Relaxed structures: Rb2O6IBr

The amount of N in Rb2O6IBr was varied, by putting it in place of one O atom (next to 1 I) in cells of 40 and 10 atoms. In each cell the atoms and the lattice relaxed.

Rb2O6IBr (R3m), relaxed in PBEsol:
{"group": "R3m", "cell": {"a": 6.248, "c": 15.967}, "sites": [["Br", "3a", 0, 0, 0.7377], ["I", "3a", 0, 0, 0.2441], ["O", "9b", 0.1836, 0.3672, 0.8587], ["O", "9b", 0.1926, 0.3852, 0.3596], ["Rb", "3a", 0, 0, 0.4998], ["Rb", "3a", 0, 0, 0.9993]]}

N substituting for O (next to 1 I) in Rb2O6IBr (R3m), 4.17% N, spin-polarized, relaxed in PBEsol:
40
Lattice="0.0149 7.1956 -5.2935 6.2717 3.6361 5.3271 6.2794 -3.6232 -5.3445" pbc="T T T"
Rb 3.155 5.379 -7.941
N 4.871 2.742 -7.629
O 6.269 5.186 -7.622
O 7.828 2.847 -7.543
I 6.344 3.571 -6.74
Rb 6.291 7.18 -5.32
O 7.578 -0.765 -4.952
O 4.938 -0.778 -4.917
O 6.241 1.512 -4.936
O 1.822 4.649 -4.87
O 4.46 4.641 -4.879
O 10.707 4.581 -4.929
O 8.073 4.706 -4.912
O 3.151 6.929 -4.89
O 9.502 6.927 -4.861
Br 6.263 -0.016 -4.221
Br 3.149 5.409 -4.162
Br 9.431 5.387 -4.181
Rb 6.281 3.613 -2.669
Rb 3.162 9.001 -2.636
O 1.752 0.99 -2.273
O 4.558 0.994 -2.259
O 8.017 0.978 -2.271
O 10.824 1.022 -2.281
O 4.906 6.399 -2.253
O 3.149 3.42 -2.249
O 9.382 3.431 -2.25
O 7.71 6.428 -2.231
O 6.281 8.847 -2.22
I 3.151 1.796 -1.427
I 9.41 1.802 -1.436
I 6.293 7.218 -1.405
Rb 3.166 5.407 0
Rb 9.381 5.426 0.031
O 4.954 2.843 0.422
O 7.594 2.824 0.424
O 6.291 5.118 0.416
Br 6.279 3.595 1.135
Rb 6.294 7.19 2.644
Rb 6.284 3.635 5.292

N substituting for O (next to 1 I) in Rb2O6IBr (R3m), 16.7% N, spin-polarized, relaxed in PBEsol:
10
Lattice="-3.1254 5.4146 -0.0008 3.1866 5.4499 -0.0117 -0.0114 -3.6155 -5.345" pbc="T T T"
Rb 3.133 1.83 -5.341
O 1.214 -0.798 -4.966
O -0.107 1.479 -4.966
O -1.426 -0.807 -4.824
Br -0.07 -0.021 -4.201
Rb -0.022 3.617 -2.67
N -1.346 6.463 -2.414
O 1.564 6.52 -2.197
O 0.167 8.95 -2.199
I 0.072 7.279 -1.438
